Relaxed structures: SrBi2ZrO6

In SrBi2ZrO6, a fraction x of the Bi atoms was replaced by La. Every composition used one cell of 10 atoms with 2 of these sites, and the atoms and the lattice relaxed.

SrBi2ZrO6 (R3), relaxed in PBEsol (VASP):
{"group": "R3", "cell": {"a": 5.977, "c": 15.066}, "sites": [["Bi", "3a", 0, 0, 0.2216], ["Bi", "3a", 0, 0, 0.7218], ["O", "9b", 0.0038, 0.3928, 0.7857], ["O", "9b", 0.0769, 0.6769, 0.2796], ["Sr", "3a", 0, 0, 0.9988], ["Zr", "3a", 0, 0, 0.51]]}

SrBi2ZrO6 (R3), relaxed in HSE06 (VASP):
{"group": "R3", "cell": {"a": 6.034, "c": 15.314}, "sites": [["Bi", "3a", 0, 0, 0.2161], ["Bi", "3a", 0, 0, 0.7136], ["O", "9b", 0.0001, 0.7433, 0.614], ["O", "9b", 0.009, 0.4148, 0.789], ["Sr", "3a", 0, 0, 0.9989], ["Zr", "3a", 0, 0, 0.5105]]}

SrLaBiZrO6 (R3), relaxed in PBEsol (VASP):
{"group": "R3", "cell": {"a": 6.022, "c": 14.961}, "sites": [["Bi", "3a", 0, 0, 0.7211], ["La", "3a", 0, 0, 0.2287], ["O", "9b", 0.0609, 0.334, 0.1171], ["O", "9b", 0.0761, 0.675, 0.2795], ["Sr", "3a", 0, 0, 0.0007], ["Zr", "3a", 0, 0, 0.5078]]}

SrLa2ZrO6 (R3), relaxed in r2SCAN (VASP):
{"group": "R3", "cell": {"a": 6.034, "c": 15.262}, "sites": [["La", "3a", 0, 0, 0.2301], ["La", "3a", 0, 0, 0.7314], ["O", "9b", 0.0003, 0.7332, 0.6073], ["O", "9b", 0.0502, 0.3381, 0.1166], ["Sr", "3a", 0, 0, 0.0025], ["Zr", "3a", 0, 0, 0.5124]]}
